Relaxed structures: NaAgCl2

In NaAgCl2, every Ag atom was replaced by Li, Cu or Au. Each began in the structure of NaAgCl2, and the atoms and the lattice relaxed within its symmetry.

NaAuCl2 (Amm2), held on the lattice of NaAgCl2, relaxed in PBEsol (GPAW):
{"group": "Amm2", "cell": {"a": 3.77, "b": 3.586, "c": 12.987}, "sites": [["Au", "2b", 0.5, 0, 0.3487], ["Cl", "2a", 0, 0, 0.9087], ["Cl", "2b", 0.5, 0, 0.1548], ["Na", "2a", 0, 0, 0.5878]]}
